Relaxed structures: Rb2CaThSe4

In Rb2CaThSe4, every Ca atom was replaced by Mg, Cd or Ba. Each began in the structure of Rb2CaThSe4, and the atoms and the lattice relaxed within its symmetry.

Rb2CaThSe4 (P2/m), relaxed in optB86b-vdW (VASP):
{"group": "P2/m", "cell": {"a": 7.437, "b": 4.358, "c": 8.28, "beta": 107.63}, "sites": [["Ca", "1f", 0, 0.5, 0.5], ["Rb", "1a", 0, 0, 0], ["Rb", "1e", 0.5, 0.5, 0], ["Se", "2m", 0.2424, 0, 0.7], ["Se", "2n", 0.2718, 0.5, 0.2976], ["Th", "1g", 0.5, 0, 0.5]]}

Rb2CaThSe4 (P2/m), relaxed in r2SCAN+D3(BJ)+SOC (our DFT code):
{"group": "P2/m", "cell": {"a": 7.439, "b": 4.357, "c": 8.272, "beta": 107.61}, "sites": [["Ca", "1f", 0, 0.5, 0.5], ["Rb", "1a", 0, 0, 0], ["Rb", "1e", 0.5, 0.5, 0], ["Se", "2m", 0.2424, 0, 0.6995], ["Se", "2n", 0.272, 0.5, 0.2978], ["Th", "1g", 0.5, 0, 0.5]]}

Rb2MgThSe4 (P2/m), relaxed in PBEsol (our DFT code):
{"group": "P2/m", "cell": {"a": 7.133, "b": 4.253, "c": 8.261, "beta": 107.77}, "sites": [["Mg", "1f", 0, 0.5, 0.5], ["Rb", "1a", 0, 0, 0], ["Rb", "1e", 0.5, 0.5, 0], ["Se", "2m", 0.2236, 0, 0.69], ["Se", "2n", 0.2627, 0.5, 0.2985], ["Th", "1g", 0.5, 0, 0.5]]}

Rb2MgThSe4 (P2/m), relaxed in r2SCAN+D3(BJ)+SOC (our DFT code):
{"group": "P2/m", "cell": {"a": 7.16, "b": 4.264, "c": 8.295, "beta": 107.59}, "sites": [["Mg", "1f", 0, 0.5, 0.5], ["Rb", "1a", 0, 0, 0], ["Rb", "1e", 0.5, 0.5, 0], ["Se", "2m", 0.2235, 0, 0.6905], ["Se", "2n", 0.2603, 0.5, 0.2985], ["Th", "1g", 0.5, 0, 0.5]]}

Rb2CdThSe4 (P2/m), relaxed in PBEsol (our DFT code):
{"group": "P2/m", "cell": {"a": 7.264, "b": 4.259, "c": 8.324, "beta": 108.7}, "sites": [["Cd", "1f", 0, 0.5, 0.5], ["Rb", "1a", 0, 0, 0], ["Rb", "1e", 0.5, 0.5, 0], ["Se", "2m", 0.2261, 0, 0.6891], ["Se", "2n", 0.2752, 0.5, 0.2921], ["Th", "1g", 0.5, 0, 0.5]]}

Rb2CdThSe4 (P2/m), relaxed in r2SCAN+D3(BJ)+SOC (our DFT code):
{"group": "P2/m", "cell": {"a": 7.288, "b": 4.28, "c": 8.355, "beta": 108.44}, "sites": [["Cd", "1f", 0, 0.5, 0.5], ["Rb", "1a", 0, 0, 0], ["Rb", "1e", 0.5, 0.5, 0], ["Se", "2m", 0.2276, 0, 0.6913], ["Se", "2n", 0.2724, 0.5, 0.2924], ["Th", "1g", 0.5, 0, 0.5]]}

Rb2BaThSe4 (P2/m), relaxed in PBEsol (our DFT code):
{"group": "P2/m", "cell": {"a": 7.906, "b": 4.466, "c": 8.239, "beta": 108.17}, "sites": [["Ba", "1f", 0, 0.5, 0.5], ["Rb", "1a", 0, 0, 0], ["Rb", "1e", 0.5, 0.5, 0], ["Se", "2m", 0.2692, 0, 0.7075], ["Se", "2n", 0.2903, 0.5, 0.2987], ["Th", "1g", 0.5, 0, 0.5]]}

Rb2BaThSe4 (P2/m), relaxed in optB86b-vdW (VASP):
{"group": "P2/m", "cell": {"a": 7.942, "b": 4.487, "c": 8.274, "beta": 108.04}, "sites": [["Ba", "1f", 0, 0.5, 0.5], ["Rb", "1a", 0, 0, 0], ["Rb", "1e", 0.5, 0.5, 0], ["Se", "2m", 0.269, 0, 0.7094], ["Se", "2n", 0.2889, 0.5, 0.2965], ["Th", "1g", 0.5, 0, 0.5]]}

Rb2BaThSe4 (P2/m), relaxed in r2SCAN+D3(BJ)+SOC (our DFT code):
{"group": "P2/m", "cell": {"a": 7.958, "b": 4.492, "c": 8.279, "beta": 108.1}, "sites": [["Ba", "1f", 0, 0.5, 0.5], ["Rb", "1a", 0, 0, 0], ["Rb", "1e", 0.5, 0.5, 0], ["Se", "2m", 0.2697, 0, 0.7089], ["Se", "2n", 0.2892, 0.5, 0.2966], ["Th", "1g", 0.5, 0, 0.5]]}
